Relaxed structures: In2GaN3

In In2GaN3, one N atom in 18 (site 6 of 6) was replaced by C or O. All runs used one cell of 36 atoms, in which the atoms and the lattice relaxed.

In2GaN3 (P3m1), relaxed in LDA (VASP):
{"group": "P3m1", "cell": {"a": 3.386, "c": 16.618}, "sites": [["Ga", "1a", 0, 0, 0.4895], ["Ga", "1b", "1/3", "2/3", 0.3398], ["In", "1a", 0, 0, 0.1786], ["In", "1a", 0, 0, 0.8284], ["In", "1b", "1/3", "2/3", 0.0035], ["In", "1b", "1/3", "2/3", 0.6531], ["N", "1a", 0, 0, 0.0504], ["N", "1a", 0, 0, 0.3734], ["N", "1a", 0, 0, 0.7001], ["N", "1b", "1/3", "2/3", 0.2248], ["N", "1b", "1/3", "2/3", 0.5232], ["N", "1b", "1/3", "2/3", 0.8752]]}

C substituting for N (site 6 of 6) in In2GaN3 (P3m1), 1 in 18, relaxed in LDA (VASP):
{"group": "P31m", "cell": {"a": 5.863, "c": 16.712}, "sites": [["C", "1a", 0, 0, 0.7748], ["Ga", "1a", 0, 0, 0.659], ["Ga", "2b", "1/3", "2/3", 0.6593], ["Ga", "3c", 0, 0.3347, 0.5095], ["In", "1a", 0, 0, 0.3474], ["In", "1a", 0, 0, 0.9962], ["In", "2b", "1/3", "2/3", 0.3463], ["In", "2b", "1/3", "2/3", 0.9988], ["In", "3c", 0, 0.3321, 0.1722], ["In", "3c", 0, 0.3325, 0.8232], ["N", "1a", 0, 0, 0.1239], ["N", "1a", 0, 0, 0.4764], ["N", "2b", "1/3", "2/3", 0.126], ["N", "2b", "1/3", "2/3", 0.4752], ["N", "2b", "1/3", "2/3", 0.7753], ["N", "3c", 0, 0.3325, 0.2996], ["N", "3c", 0, 0.3364, 0.951], ["N", "3c", 0, 0.3369, 0.6247]]}

O substituting for N (site 6 of 6) in In2GaN3 (P3m1), 1 in 18, relaxed in LDA (VASP):
{"group": "P31m", "cell": {"a": 5.861, "c": 16.693}, "sites": [["Ga", "1a", 0, 0, 0.6537], ["Ga", "2b", "1/3", "2/3", 0.6584], ["Ga", "3c", 0, 0.3339, 0.5094], ["In", "1a", 0, 0, 0.3472], ["In", "1a", 0, 0, 0.9988], ["In", "2b", "1/3", "2/3", 0.3472], ["In", "2b", "1/3", "2/3", 0.9979], ["In", "3c", 0, 0.3337, 0.1728], ["In", "3c", 0, 0.3403, 0.8232], ["N", "1a", 0, 0, 0.1256], ["N", "1a", 0, 0, 0.478], ["N", "2b", "1/3", "2/3", 0.125], ["N", "2b", "1/3", "2/3", 0.4779], ["N", "2b", "1/3", "2/3", 0.7735], ["N", "3c", 0, 0.3315, 0.949], ["N", "3c", 0, 0.3319, 0.6267], ["N", "3c", 0, 0.3334, 0.3008], ["O", "1a", 0, 0, 0.7716]]}
